Computed properties of GaAlS3 (R-3c)

GaAlS3 was derived from InAlO3 (R-3c; itself made from LaAlO3 by substitution) by replacing In by Ga, then replacing O by S.

Quantum ESPRESSO relaxed the cell in PBEsol, with PseudoDojo 0.4.1 norm-conserving PBEsol pseudopotentials, cutoffs of 80 Ry for the orbitals and 320 Ry for the density, and Gaussian smearing of 0.02 eV. That geometry also served for the hybrid HSE06@PBE (GPAW) and r2SCAN (VASP). A copy was also relaxed with the machine-learned potential MACE-MPA-0.

Computing times, on virtual CPUs of a shared server
Method | k-points | One run
PBEsol (Quantum ESPRESSO) | 5×5×5 | 2.8 min on 4 CPUs
r2SCAN (VASP) | 5×5×5 | not given
HSE06@PBE (GPAW) | 3×3×3 | not given
MACE-MPA-0 | n/a | under 1 s on 1 CPU
One run is the wall time to compute the 10-atom cell from scratch, at fixed geometry with those k-points, plus any analysis of its bands, orbitals and charges, which differs between methods.

A machine-learned potential finds that this structure, once disturbed, distorts and gains at least 40 meV per atom. The formation energy's elemental references include the S8 molecule.

{"space_group": "R-3c (No. 167, hexagonal axes)", "abc_angstrom": [6.117, 6.117, 16.771], "angles": [90, 90, 120], "sites": [["S", "18e", 0, 0.6368, 0.25], ["Al", "6b", 0, 0, 0], ["Ga", "6a", 0, 0, 0.25]]}

Al has 6 S at 2.40 Å; Ga has 3 S at 2.22 Å.

Property | Method and value
Band gap (eV) | PBEsol gives 1.17, HSE06@PBE gives 2.16, r2SCAN gives 1.69
Formation energy (eV/atom) | PBEsol gives −0.767, MACE-MPA-0 gives −0.694
Volume per atom (Å³) | PBEsol gives 18.12, MACE-MPA-0 gives 18.71
Bulk modulus (GPa) | MACE-MPA-0 gives 72

In PBEsol the gap is indirect; the valence edge is mainly S p; the conduction edge is mainly Ga p and Al s.

At 0 K, MACE-MPA-0 finds it unstable, with imaginary vibration at the zone centre (down to 97i cm⁻¹).